Monoclinic MnFe4Pt5 from first principles

This crystal was derived from MnFe4Ni5 (P2/m; itself made from NiFe by substitution) by replacing Ni by Pt.

PBEsol: plane-wave DFT, gave the structure
MACE-MPA-0: machine-learned potential, relaxed for itself
r2SCAN+rVV10: meta-GGA DFT, at the PBEsol geometry

Computing times, on virtual CPUs of a shared Intel Xeon (Granite Rapids) server
Method | k-points | One run
PBEsol | 5×12×4 | 90 s on 6 CPUs
r2SCAN+rVV10 | 5×12×4 | 3 min on 4 CPUs
MACE-MPA-0 | n/a | under 1 s on 1 CPU
One run is the wall time to compute the 10-atom cell from scratch, at fixed geometry with those k-points, plus any analysis of its bands, orbitals and charges, which differs between methods.

The density of states is a broadened average over interpolated bands, and can be 20% or more from the value at the Fermi level itself. The formation energy's elemental references include antiferromagnetic fcc Mn. Bulk MnFe4Pt5 was computed with parallel spins. At its relaxed geometry under PBEsol, the lower of two antiparallel starts ends about 50 meV per magnetic atom lower, so the moment, gap and stability given are not the ground state's.

{"space_group": "P2/m (No. 10)", "abc_angstrom": [6.549, 2.712, 7.89], "angles": [90, 104.46, 90], "sites": [["Mn", "1c", 0, 0, 0.5], ["Fe", "2m", 0.2034, 0, 0.1031], ["Fe", "2m", 0.5939, 0, 0.2966], ["Pt", "1e", 0.5, 0.5, 0], ["Pt", "2n", 0.1008, 0.5, 0.8031], ["Pt", "2n", 0.3007, 0.5, 0.4015]]}

At 0 K, MACE-MPA-0 finds no imaginary vibration in a supercell of 80 atoms.

Property | PBEsol | MACE-MPA-0 | r2SCAN+rVV10
Formation energy (eV/atom) | −0.197 | −0.251 | n/a
Spin moment per atom (μB) | 1.67 | n/a | 1.83
Volume per atom (Å³) | 13.57 | 14.23 | n/a
Bulk modulus (GPa) | n/a | 190 | n/a
Density of states at E_F (states/eV per atom) | 0.77 | n/a | 0.58

It has no band gap in PBEsol, and the states at the Fermi level are mainly Fe d and Pt d.